Relaxed structures: La5Sb3

In La5Sb3, one Sb atom in 12 was replaced by Ge, As or Pb. All runs used one cell of 32 atoms, in which the atoms and the lattice relaxed.

Ge substituting for Sb in La5Sb3 (P63/mcm), 1 in 12, relaxed in r2SCAN:
{"group": "Amm2", "cell": {"a": 13.347, "b": 16.514, "c": 9.578}, "sites": [["Ge", "2a", 0, 0, 0.3768], ["La", "2a", 0, 0, 0.7396], ["La", "2b", 0.5, 0, 0.7438], ["La", "4c", 0.247, 0, 0.2563], ["La", "4d", 0, 0.1235, 0.1322], ["La", "4e", 0.5, 0.1272, 0.1276], ["La", "8f", 0.1234, 0.1631, 0.4978], ["La", "8f", 0.2498, 0.1274, 0.873], ["La", "8f", 0.3743, 0.1672, 0.5004], ["Sb", "2b", 0.5, 0, 0.3831], ["Sb", "4c", 0.2507, 0, 0.6182], ["Sb", "4d", 0, 0.1909, 0.8099], ["Sb", "4e", 0.5, 0.1912, 0.8093], ["Sb", "8f", 0.2498, 0.1915, 0.1912]]}

Ge substituting for Sb in La5Sb3 (P63/mcm), 1 in 12, relaxed in PBE:
{"group": "Amm2", "cell": {"a": 13.325, "b": 16.496, "c": 9.564}, "sites": [["Ge", "2a", 0, 0, 0.3785], ["La", "2a", 0, 0, 0.7384], ["La", "2b", 0.5, 0, 0.7434], ["La", "4c", 0.2472, 0, 0.2568], ["La", "4d", 0, 0.1241, 0.1326], ["La", "4e", 0.5, 0.1275, 0.128], ["La", "8f", 0.1235, 0.1633, 0.4979], ["La", "8f", 0.2497, 0.1277, 0.8726], ["La", "8f", 0.3744, 0.1672, 0.5004], ["Sb", "2b", 0.5, 0, 0.3842], ["Sb", "4c", 0.251, 0, 0.6171], ["Sb", "4d", 0, 0.1914, 0.8095], ["Sb", "4e", 0.5, 0.1918, 0.8087], ["Sb", "8f", 0.2497, 0.192, 0.1916]]}

As substituting for Sb in La5Sb3 (P63/mcm), 1 in 12, relaxed in r2SCAN:
{"group": "Amm2", "cell": {"a": 13.301, "b": 16.519, "c": 9.568}, "sites": [["As", "2a", 0, 0, 0.3742], ["La", "2a", 0, 0, 0.7381], ["La", "2b", 0.5, 0, 0.7437], ["La", "4c", 0.2463, 0, 0.2578], ["La", "4d", 0, 0.1248, 0.1324], ["La", "4e", 0.5, 0.127, 0.1272], ["La", "8f", 0.1232, 0.1633, 0.4988], ["La", "8f", 0.2488, 0.1276, 0.873], ["La", "8f", 0.3742, 0.1676, 0.4998], ["Sb", "2b", 0.5, 0, 0.3828], ["Sb", "4c", 0.2511, 0, 0.6183], ["Sb", "4d", 0, 0.1907, 0.8107], ["Sb", "4e", 0.5, 0.1912, 0.8086], ["Sb", "8f", 0.2485, 0.1914, 0.1912]]}

As substituting for Sb in La5Sb3 (P63/mcm), 1 in 12, relaxed in PBE:
{"group": "Amm2", "cell": {"a": 13.291, "b": 16.49, "c": 9.552}, "sites": [["As", "2b", 0.5, 0, 0.6238], ["La", "2a", 0, 0, 0.2567], ["La", "2b", 0.5, 0, 0.2628], ["La", "4c", 0.2536, 0, 0.7418], ["La", "4d", 0, 0.1273, 0.8726], ["La", "4e", 0.5, 0.125, 0.8672], ["La", "8f", 0.1257, 0.1676, 0.5003], ["La", "8f", 0.2512, 0.1278, 0.1272], ["La", "8f", 0.3767, 0.1632, 0.5012], ["Sb", "2a", 0, 0, 0.6161], ["Sb", "4c", 0.2485, 0, 0.3828], ["Sb", "4d", 0, 0.1918, 0.1921], ["Sb", "4e", 0.5, 0.1913, 0.1899], ["Sb", "8f", 0.2515, 0.1921, 0.8082]]}

Pb substituting for Sb in La5Sb3 (P63/mcm), 1 in 12, relaxed in r2SCAN:
{"group": "Amm2", "cell": {"a": 13.387, "b": 16.627, "c": 9.593}, "sites": [["La", "2a", 0, 0, 0.2513], ["La", "2b", 0.5, 0, 0.2554], ["La", "4c", 0.2523, 0, 0.7471], ["La", "4d", 0, 0.1271, 0.8722], ["La", "4e", 0.5, 0.1281, 0.8717], ["La", "8f", 0.1262, 0.1679, 0.5003], ["La", "8f", 0.2513, 0.1273, 0.1282], ["La", "8f", 0.375, 0.166, 0.4995], ["Pb", "2a", 0, 0, 0.6152], ["Sb", "2b", 0.5, 0, 0.618], ["Sb", "4c", 0.249, 0, 0.383], ["Sb", "4d", 0, 0.1911, 0.1916], ["Sb", "4e", 0.5, 0.191, 0.1903], ["Sb", "8f", 0.2512, 0.191, 0.809]]}

Pb substituting for Sb in La5Sb3 (P63/mcm), 1 in 12, relaxed in PBE:
{"group": "Amm2", "cell": {"a": 13.364, "b": 16.614, "c": 9.579}, "sites": [["La", "2a", 0, 0, 0.7441], ["La", "2b", 0.5, 0, 0.7486], ["La", "4c", 0.2472, 0, 0.2533], ["La", "4d", 0, 0.1285, 0.1287], ["La", "4e", 0.5, 0.1278, 0.1278], ["La", "8f", 0.125, 0.166, 0.5006], ["La", "8f", 0.2487, 0.1276, 0.8714], ["La", "8f", 0.3738, 0.1683, 0.4997], ["Pb", "2b", 0.5, 0, 0.386], ["Sb", "2a", 0, 0, 0.3833], ["Sb", "4c", 0.2513, 0, 0.6157], ["Sb", "4d", 0, 0.1916, 0.8092], ["Sb", "4e", 0.5, 0.1916, 0.8077], ["Sb", "8f", 0.2487, 0.1914, 0.1915]]}
